Tetragonal CaVO2H from first principles

This crystal was derived from SrVO2H (P4/mmm) by replacing Sr by Ca.

The geometry is from HSE06 (VASP, 520 eV cutoff) under symmetry constraints. Values from r2SCAN (VASP) and the machine-learned potential SevenNet-l3i5 follow a separate relaxation.

Computing times, on virtual CPUs of a shared Intel Xeon server
Method | k-points | One run
HSE06 (VASP) | 3×3×3 | not given
r2SCAN (VASP) | 8×8×8 | not given
SevenNet-l3i5 | n/a | under 1 s on 1 CPU
PBEsol+DMFT (w2dynamics) | 16×14×14 | 5.3 min on 8 CPUs
One run is the wall time to compute the 10-atom cell from scratch, at fixed geometry with those k-points, plus any analysis of its bands, orbitals and charges, which differs between methods. Semilocal runs correct the energies, forces and stresses of HSE06 (VASP) for a coarse k-mesh, and a single run's time leaves them out. DMFT's k-points and times are for primitive cells, which can have fewer atoms, and one run covers its bands and all the iterations of its loop.

A machine-learned potential finds that this structure, once disturbed, distorts and gains at least 29 meV per atom. The HSE06 k-mesh is coarse, which can put its gap about 0.05 eV off. Bulk CaVO2H was computed with one antiparallel order, which can lower its symmetry. At its relaxed geometry under PBEsol, the parallel order ends about 45 meV per magnetic atom higher, and no other order was tried. That test may not hold for HSE06, which finds much larger moments.

data_CaVO2H
_symmetry_space_group_name_H-M 'P4/mmm'
_symmetry_Int_Tables_number 123
_cell_length_a 3.887
_cell_length_b 3.887
_cell_length_c 3.499
_cell_angle_alpha 90
_cell_angle_beta 90
_cell_angle_gamma 90
loop_
_atom_site_label
_atom_site_fract_x
_atom_site_fract_y
_atom_site_fract_z
H1 0.5 0.5 0
O1 0 0.5 0.5
V1 0.5 0.5 0.5
Ca1 0 0 0

At 0 K, SevenNet-l3i5 finds it unstable, with imaginary vibration at the zone centre (down to 385i cm⁻¹).

Method | Band gap (eV) | Formation energy (eV/atom) | Volume per atom (Å³) | Bulk modulus (GPa)
HSE06 | 2.09 | −2.281 | 10.57 | n/a
r2SCAN | 0.14 | −2.278 | 10.53 | n/a
SevenNet-l3i5 | n/a | n/a | 11.30 | 157

In HSE06 the conduction edge is mainly V d. Dynamical mean-field theory (PBEsol+DMFT in w2dynamics; U = 5.8 eV and J = 0.64 eV on V d; a static U of 8 eV on O p) describes the paramagnet at 600 K. Such results depend on U and J, and some true Mott insulators stay metals. The paramagnet is a metal whose quasiparticles are damped, so its mass enhancement is rough. It has a mass enhancement of 5.1 and unscreened d moments of up to 1.7 μB.